Relaxed structures: Cr3Ge

Biaxial strain was applied to Cr3Ge in the (111) plane. Positive strain is tensile. The atoms and the rest of the lattice relaxed, so that the only stress is the imposed one.

Cr3Ge (Pm-3m), -0.75% biaxial strain in the (111) plane, relaxed in PBEsol (VASP):
{"group": "R-3m", "cell": {"a": 5.076, "c": 6.317}, "sites": [["Cr", "9e", 0, 0.5, 0], ["Ge", "3a", 0, 0, 0]]}

Cr3Ge (Pm-3m), -0.75% biaxial strain in the (111) plane, relaxed in r2SCAN (VASP):
{"group": "R-3m", "cell": {"a": 5.102, "c": 6.338}, "sites": [["Cr", "9e", 0, 0.5, 0], ["Ge", "3a", 0, 0, 0]]}

Cr3Ge (Pm-3m), -0.75% biaxial strain in the (111) plane, relaxed in PBE (CP2K):
{"group": "R-3m", "cell": {"a": 5.145, "c": 6.402}, "sites": [["Cr", "9e", 0, 0.5, 0], ["Ge", "3a", 0, 0, 0]]}

Cr3Ge (Pm-3m), -1.5% biaxial strain in the (111) plane, relaxed in PBEsol (VASP):
{"group": "R-3m", "cell": {"a": 5.038, "c": 6.379}, "sites": [["Cr", "9e", 0, 0.5, 0], ["Ge", "3a", 0, 0, 0]]}

Cr3Ge (Pm-3m), -1.5% biaxial strain in the (111) plane, relaxed in r2SCAN (VASP):
{"group": "R-3m", "cell": {"a": 5.064, "c": 6.382}, "sites": [["Cr", "9e", 0, 0.5, 0], ["Ge", "3a", 0, 0, 0]]}

Cr3Ge (Pm-3m), -1.5% biaxial strain in the (111) plane, relaxed in PBE (CP2K):
{"group": "R-3m", "cell": {"a": 5.106, "c": 6.459}, "sites": [["Cr", "9e", 0, 0.5, 0], ["Ge", "3a", 0, 0, 0]]}

Cr3Ge (Pm-3m), -2.25% biaxial strain in the (111) plane, relaxed in PBEsol (VASP):
{"group": "R-3m", "cell": {"a": 4.999, "c": 6.446}, "sites": [["Cr", "9e", 0, 0.5, 0], ["Ge", "3a", 0, 0, 0]]}

Cr3Ge (Pm-3m), -2.25% biaxial strain in the (111) plane, relaxed in r2SCAN (VASP):
{"group": "R-3m", "cell": {"a": 5.025, "c": 6.429}, "sites": [["Cr", "9e", 0, 0.5, 0], ["Ge", "3a", 0, 0, 0]]}

Cr3Ge (Pm-3m), -2.25% biaxial strain in the (111) plane, relaxed in PBE (CP2K):
{"group": "R-3m", "cell": {"a": 5.067, "c": 6.521}, "sites": [["Cr", "9e", 0, 0.5, 0], ["Ge", "3a", 0, 0, 0]]}

Cr3Ge (Pm-3m), -2.25% biaxial strain in the (111) plane, other dimensions held, relaxed in PBEsol (VASP):
{"group": "R-3m", "cell": {"a": 4.999, "c": 6.264}, "sites": [["Cr", "9e", 0, 0.5, 0], ["Ge", "3a", 0, 0, 0]]}

Cr3Ge (Pm-3m), -2.25% biaxial strain in the (111) plane, other dimensions held, relaxed in r2SCAN (VASP):
{"group": "R-3m", "cell": {"a": 5.025, "c": 6.296}, "sites": [["Cr", "9e", 0, 0.5, 0], ["Ge", "3a", 0, 0, 0]]}

Cr3Ge (Pm-3m), -2.25% biaxial strain in the (111) plane, other dimensions held, relaxed in PBE (CP2K):
{"group": "R-3m", "cell": {"a": 5.067, "c": 6.349}, "sites": [["Cr", "9e", 0, 0.5, 0], ["Ge", "3a", 0, 0, 0]]}
